Computed properties of Pt3TeS5 (Cm)

The starting structure is that of PtS2 (P-3m1), with 1/6 of the S replaced by Te in one ordered arrangement.

How was it computed?
Our DFT code relaxed the cell in r2SCAN+D3(BJ), with our DFT code's soft PAW datasets, plane waves to 500 eV, Gaussian smearing of 0.1 eV. A copy was also relaxed with rVV10 (our DFT code).

Computing times, on virtual CPUs of a shared AMD EPYC server
Method | k-points | One run
r2SCAN+D3(BJ) (our DFT code) | 9×9×4 | 2.6 min on 1 CPU
r2SCAN+D3(BJ) (GPAW) | 9×9×4 | not given
rVV10 (our DFT code) | 9×9×4 | 92 s on 1 CPU
r2SCAN+rVV10 (VASP) | 9×9×4 | not given
OFR2 (VASP) | 9×9×4 | not given
HSE06+D3(BJ) (our DFT code) | 9×9×4 | 1.9 min on 8 CPUs
One run is the wall time to compute the 9-atom cell from scratch, at fixed geometry with those k-points, plus any analysis of its bands, orbitals and charges, which differs between methods.

The formation energy's elemental references include the S8 molecule. The density of states is a broadened average over interpolated bands, and can be 20% or more from the value at the Fermi level itself.

Where are the atoms?
The crystal is monoclinic (Cm). Its primitive cell in extended XYZ format, in Å:
9
Lattice="6.0697 -1.814 0.2136 6.0697 1.814 0.2136 -1.5879 0 8.0501" pbc="T T T"
S 7.423 0 5.453
S -0.182 0 2.461
S 2.908 0 3.076
S 3.025 0 7.848
S 7.636 0 0.674
Te 10.915 0 5.887
Pt 0.064 0 0.029
Pt 2.979 0 5.451
Pt 7.438 0 3.029

What does the calculation predict?
Property | r2SCAN+D3(BJ) | rVV10
Formation energy (eV/atom) | −0.476 | −0.421
Volume per atom (Å³) | 19.83 | 20.69
Bulk modulus (GPa) | n/a | 50
Density of states at E_F (states/eV per atom) | 0.06 | 0.12
Shear modulus (GPa) | n/a | 32
Highest phonon at Γ (cm⁻¹) | n/a | 328

It has no band gap in r2SCAN+D3(BJ), and the states at the Fermi level are mainly S p and Pt d.

What is known of its stability?
At 0 K, rVV10 finds no imaginary vibration at the zone centre.